Relaxed structures: LiO

The amount of As in LiO was varied, by putting it in place of one O atom in cells of 72, 32 and 8 atoms. In each cell the atoms and the lattice relaxed.

As substituting for O in LiO (P63/mmc), 2.78% As, spin-polarized, relaxed in r2SCAN:
{"group": "R3m", "cell": {"a": 9.476, "c": 23.15}, "sites": [["As", "3a", 0, 0, 0.1016], ["Li", "3a", 0, 0, 0.305], ["Li", "3a", 0, 0, 0.6369], ["Li", "3a", 0, 0, 0.9764], ["Li", "9b", 0.0745, 0.5373, 0.72], ["Li", "9b", 0.106, 0.212, 0.8927], ["Li", "9b", 0.1068, 0.2135, 0.2216], ["Li", "9b", 0.109, 0.5545, 0.2215], ["Li", "9b", 0.1097, 0.2194, 0.7192], ["Li", "9b", 0.1107, 0.2214, 0.3902], ["Li", "9b", 0.2018, 0.4036, 0.8078], ["Li", "9b", 0.2199, 0.1099, 0.8059], ["Li", "9b", 0.2201, 0.11, 0.4742], ["Li", "18c", 0.0021, 0.335, 0.3039], ["O", "3a", 0, 0, 0.1804], ["O", "3a", 0, 0, 0.4395], ["O", "3a", 0, 0, 0.5056], ["O", "3a", 0, 0, 0.7719], ["O", "3a", 0, 0, 0.8381], ["O", "9b", 0.218, 0.109, 0.3391], ["O", "9b", 0.2207, 0.4415, 0.94], ["O", "9b", 0.2211, 0.4422, 0.603], ["O", "9b", 0.2212, 0.1106, 0.6718], ["O", "9b", 0.2219, 0.4437, 0.6702], ["O", "9b", 0.2219, 0.1109, 0.6056], ["O", "18c", 0.0018, 0.3437, 0.1064], ["O", "18c", 0.0022, 0.3394, 0.1725]]}

As substituting for O in LiO (P63/mmc), 2.78% As, spin-polarized, relaxed in PBEsol:
{"group": "R3m", "cell": {"a": 9.489, "c": 23.05}, "sites": [["As", "3a", 0, 0, 0.0961], ["Li", "3a", 0, 0, 0.3051], ["Li", "3a", 0, 0, 0.638], ["Li", "3a", 0, 0, 0.9753], ["Li", "9b", 0.0713, 0.5356, 0.7193], ["Li", "9b", 0.1056, 0.2112, 0.8923], ["Li", "9b", 0.107, 0.214, 0.2216], ["Li", "9b", 0.1095, 0.5548, 0.222], ["Li", "9b", 0.111, 0.5555, 0.387], ["Li", "9b", 0.1111, 0.2222, 0.3898], ["Li", "9b", 0.2054, 0.4107, 0.8092], ["Li", "9b", 0.22, 0.11, 0.4745], ["Li", "9b", 0.22, 0.11, 0.8061], ["Li", "18c", 0.0008, 0.3318, 0.6369], ["O", "3a", 0, 0, 0.1764], ["O", "3a", 0, 0, 0.4392], ["O", "3a", 0, 0, 0.5054], ["O", "3a", 0, 0, 0.7719], ["O", "3a", 0, 0, 0.8381], ["O", "9b", 0.2167, 0.1084, 0.3384], ["O", "9b", 0.2198, 0.1099, 0.0047], ["O", "9b", 0.2207, 0.4414, 0.6027], ["O", "9b", 0.221, 0.442, 0.9393], ["O", "9b", 0.2217, 0.1108, 0.6721], ["O", "9b", 0.2222, 0.1111, 0.6058], ["O", "18c", 0.0018, 0.342, 0.1068], ["O", "18c", 0.0023, 0.339, 0.1729]]}

As substituting for O in LiO (P63/mmc), 25% As, spin-polarized, relaxed in r2SCAN:
8
Lattice="3.1244 0 0 -1.5622 2.7058 0 0 0 9.8835" pbc="T T T"
Li 0 0 0.705
O 1.562 0.902 0.953
Li 0 1.804 2.254
O 1.562 0.902 3.368
Li 0 0 3.922
As 0 1.804 6.405
O 0 1.804 8.141
Li 1.562 0.902 8.844

As substituting for O in LiO (P63/mmc), 25% As, spin-polarized, relaxed in PBEsol:
8
Lattice="3.118 0 0 -1.559 2.7003 0 0 0 9.7858" pbc="T T T"
Li 0 0 0.727
O 1.559 0.9 0.928
Li 0 1.8 2.281
O 1.559 0.9 3.423
Li 0 0 3.913
As 0 1.8 6.247
O 0 1.8 7.982
Li 1.559 0.9 8.751
